Relaxed structures: MoN

In MoN, one Mo atom in 16 (site 1 of 2) was replaced by As or Sr. All runs used one cell of 32 atoms, in which the atoms and the lattice relaxed.

As substituting for Mo (site 1 of 2) in MoN (P63/mmc), 1 in 16, relaxed in r2SCAN (doubtful: the result may have an error that comes from the set-up or the analysis):
32
Lattice="5.7086 0.0022 0.0055 -2.8524 4.946 -0.0061 0.011 -0.0077 11.5392" pbc="T T T"
Mo 4.252 2.43 0.015
N 2.856 1.649 1.526
N -1.384 4.026 1.631
N 1.407 4.082 1.586
N -0.034 1.674 1.669
Mo 1.414 2.461 2.925
Mo 0 4.907 2.897
Mo 2.849 4.901 2.906
Mo 4.284 2.448 2.959
N 0.001 1.616 4.306
N 2.843 1.617 4.279
N -1.429 4.098 4.291
N 1.418 4.101 4.274
Mo 4.276 2.444 5.771
Mo 1.434 2.471 5.761
Mo -0.01 4.92 5.753
Mo 2.85 4.929 5.761
N 1.409 0.802 7.216
N 4.272 0.806 7.236
N -0.011 3.266 7.246
N 2.853 3.273 7.247
Mo 4.26 2.449 8.629
Mo 1.434 2.451 8.594
Mo -0.011 4.93 8.567
Mo 2.828 4.913 8.615
N 1.475 0.809 9.853
N 4.194 0.809 9.896
N 2.836 3.25 9.934
N 0.011 3.295 10.001
As 0.318 0.482 11.529
Mo 1.538 2.66 11.529
Mo 0.019 4.911 11.514

As substituting for Mo (site 1 of 2) in MoN (P63/mmc), 1 in 16, relaxed in PBEsol (doubtful: the result may have an error that comes from the set-up or the analysis):
32
Lattice="5.679 0.0013 0.0027 -2.8384 4.9189 -0.0027 0.0055 -0.003 11.4041" pbc="T T T"
Mo 4.245 2.436 0.003
N 2.84 1.637 1.476
N 1.385 4.062 1.547
N -0.016 1.696 1.604
N -1.376 4.033 1.578
Mo 1.41 2.46 2.883
Mo 4.263 2.451 2.902
Mo 0.001 4.889 2.864
Mo 2.833 4.893 2.857
N 0 1.621 4.25
N 2.833 1.623 4.233
N -1.421 4.09 4.244
N 1.416 4.089 4.239
Mo 4.257 2.447 5.7
Mo 1.418 2.45 5.695
Mo -0.004 4.907 5.689
Mo 2.839 4.911 5.695
N 1.409 0.807 7.139
N 4.257 0.811 7.146
N -0.006 3.262 7.156
N 2.839 3.268 7.151
Mo 1.43 2.448 8.506
Mo 4.239 2.442 8.526
Mo -0.004 4.915 8.488
Mo 2.825 4.897 8.532
N 1.482 0.832 9.785
N 4.187 0.822 9.813
N 2.829 3.227 9.842
N 0.003 3.275 9.913
As 0.196 0.313 11.396
Mo 1.46 2.518 11.397
Mo -0.005 4.892 11.386

As substituting for Mo (site 1 of 2) in MoN (P63/mmc), 1 in 16, relaxed in HSE06 (doubtful: the result may have an error that comes from the set-up or the analysis):
32
Lattice="5.6663 0.0015 0.0049 -2.8319 4.9076 -0.0048 0.0099 -0.0054 11.4381" pbc="T T T"
N 2.836 1.632 1.515
N -0.013 1.678 1.626
N -1.372 4.019 1.606
N 1.391 4.049 1.577
Mo 1.407 2.449 2.897
Mo 4.257 2.441 2.915
Mo 0.003 4.874 2.877
Mo 2.83 4.874 2.875
N 0.001 1.613 4.25
N 2.827 1.613 4.233
N -1.415 4.072 4.243
N 1.413 4.074 4.24
Mo 4.245 2.437 5.716
Mo 1.423 2.451 5.712
Mo -0.004 4.888 5.707
Mo 2.838 4.903 5.712
N 1.406 0.802 7.173
N 4.244 0.804 7.18
N -0.007 3.249 7.19
N 2.832 3.255 7.183
Mo 1.428 2.437 8.526
Mo 4.229 2.433 8.546
Mo -0.005 4.901 8.508
Mo 2.816 4.882 8.549
N 1.47 0.822 9.797
N 4.177 0.814 9.819
N 2.822 3.223 9.846
N 0.004 3.266 9.91
As 0.24 0.394 11.432
Mo 4.226 2.42 11.433
Mo 1.481 2.543 11.431
Mo 0.003 4.861 11.426

Sr substituting for Mo (site 1 of 2) in MoN (P63/mmc), 1 in 16, relaxed in r2SCAN:
{"group": "P-3m1", "cell": {"a": 5.754, "c": 11.486}, "sites": [["Mo", "1b", 0, 0, 0.5], ["Mo", "2c", 0, 0, 0.2544], ["Mo", "3e", 0, 0.5, 0], ["Mo", "3f", 0, 0.5, 0.5], ["Mo", "6i", 0.0034, 0.5017, 0.2538], ["N", "2d", "1/3", "2/3", 0.6297], ["N", "2d", "1/3", "2/3", 0.8703], ["N", "6i", 0.1668, 0.3336, 0.3728], ["N", "6i", 0.1746, 0.3492, 0.1411], ["Sr", "1a", 0, 0, 0]]}

Sr substituting for Mo (site 1 of 2) in MoN (P63/mmc), 1 in 16, relaxed in PBEsol:
{"group": "P-3m1", "cell": {"a": 5.722, "c": 11.387}, "sites": [["Mo", "1b", 0, 0, 0.5], ["Mo", "2c", 0, 0, 0.2538], ["Mo", "3e", 0, 0.5, 0], ["Mo", "3f", 0, 0.5, 0.5], ["Mo", "6i", 0.003, 0.5015, 0.2537], ["N", "2d", "1/3", "2/3", 0.6289], ["N", "2d", "1/3", "2/3", 0.8714], ["N", "6i", 0.1667, 0.3333, 0.3733], ["N", "6i", 0.1751, 0.3503, 0.1396], ["Sr", "1a", 0, 0, 0]]}

Sr substituting for Mo (site 1 of 2) in MoN (P63/mmc), 1 in 16, relaxed in HSE06:
{"group": "P-3m1", "cell": {"a": 5.71, "c": 11.406}, "sites": [["Mo", "1b", 0, 0, 0.5], ["Mo", "2c", 0, 0, 0.2544], ["Mo", "3e", 0, 0.5, 0], ["Mo", "3f", 0, 0.5, 0.5], ["Mo", "6i", 0.0035, 0.5018, 0.2537], ["N", "2d", "1/3", "2/3", 0.6301], ["N", "2d", "1/3", "2/3", 0.8696], ["N", "6i", 0.1669, 0.3337, 0.3722], ["N", "6i", 0.1744, 0.3488, 0.1413], ["Sr", "1a", 0, 0, 0]]}
